Relaxed structures: NbSe2

In NbSe2, one Nb atom in 8 was replaced by Al, Zr or Hf. All runs used one cell of 24 atoms, in which the atoms and the lattice relaxed.

Al substituting for Nb in NbSe2 (P63/mmc), 1 in 8, relaxed in r2SCAN+D3(BJ):
{"group": "P-6m2", "cell": {"a": 6.932, "c": 12.93}, "sites": [["Al", "1a", 0, 0, 0], ["Nb", "1f", "2/3", "1/3", 0.5], ["Nb", "3j", 0.0145, 0.5072, 0], ["Nb", "3k", 0.1735, 0.3469, 0.5], ["Se", "2g", 0, 0, 0.376], ["Se", "2i", "2/3", "1/3", 0.1251], ["Se", "6n", 0.1657, 0.3313, 0.1298], ["Se", "6n", 0.5013, 0.0026, 0.3702]]}

Al substituting for Nb in NbSe2 (P63/mmc), 1 in 8, relaxed in rVV10:
{"group": "P-6m2", "cell": {"a": 7.034, "c": 12.962}, "sites": [["Al", "1a", 0, 0, 0], ["Nb", "1f", "2/3", "1/3", 0.5], ["Nb", "3j", 0.0125, 0.5063, 0], ["Nb", "3k", 0.1724, 0.3449, 0.5], ["Se", "2g", 0, 0, 0.3738], ["Se", "2i", "2/3", "1/3", 0.127], ["Se", "6n", 0.1663, 0.3326, 0.1317], ["Se", "6n", 0.501, 0.002, 0.3685]]}

Zr substituting for Nb in NbSe2 (P63/mmc), 1 in 8, relaxed in r2SCAN+D3(BJ):
{"group": "P-6m2", "cell": {"a": 6.977, "c": 12.907}, "sites": [["Nb", "1f", "2/3", "1/3", 0.5], ["Nb", "3j", 0.0173, 0.5087, 0], ["Nb", "3k", 0.1733, 0.3465, 0.5], ["Se", "2g", 0, 0, 0.3763], ["Se", "2i", "2/3", "1/3", 0.1231], ["Se", "6n", 0.1697, 0.3395, 0.132], ["Se", "6n", 0.5015, 0.0029, 0.3707], ["Zr", "1a", 0, 0, 0]]}

Zr substituting for Nb in NbSe2 (P63/mmc), 1 in 8, relaxed in rVV10:
{"group": "P-6m2", "cell": {"a": 7.075, "c": 12.938}, "sites": [["Nb", "1f", "2/3", "1/3", 0.5], ["Nb", "3j", 0.016, 0.508, 0], ["Nb", "3k", 0.1721, 0.3443, 0.5], ["Se", "2g", 0, 0, 0.3739], ["Se", "2i", "2/3", "1/3", 0.1251], ["Se", "6n", 0.1697, 0.3394, 0.1339], ["Se", "6n", 0.5012, 0.0024, 0.3688], ["Zr", "1a", 0, 0, 0]]}

Hf substituting for Nb in NbSe2 (P63/mmc), 1 in 8, relaxed in r2SCAN+D3(BJ):
{"group": "P-6m2", "cell": {"a": 6.968, "c": 12.919}, "sites": [["Hf", "1a", 0, 0, 0], ["Nb", "1f", "2/3", "1/3", 0.5], ["Nb", "3j", 0.0163, 0.5081, 0], ["Nb", "3k", 0.1732, 0.3464, 0.5], ["Se", "2g", 0, 0, 0.3762], ["Se", "2i", "2/3", "1/3", 0.1235], ["Se", "6n", 0.1686, 0.3371, 0.1315], ["Se", "6n", 0.5014, 0.0029, 0.3707]]}

Hf substituting for Nb in NbSe2 (P63/mmc), 1 in 8, relaxed in rVV10:
{"group": "P-6m2", "cell": {"a": 7.065, "c": 12.949}, "sites": [["Hf", "1a", 0, 0, 0], ["Nb", "1f", "2/3", "1/3", 0.5], ["Nb", "3j", 0.0143, 0.5072, 0], ["Nb", "3k", 0.1721, 0.3442, 0.5], ["Se", "2g", 0, 0, 0.3738], ["Se", "2i", "2/3", "1/3", 0.1256], ["Se", "6n", 0.1687, 0.3375, 0.1333], ["Se", "6n", 0.5011, 0.0023, 0.3688]]}
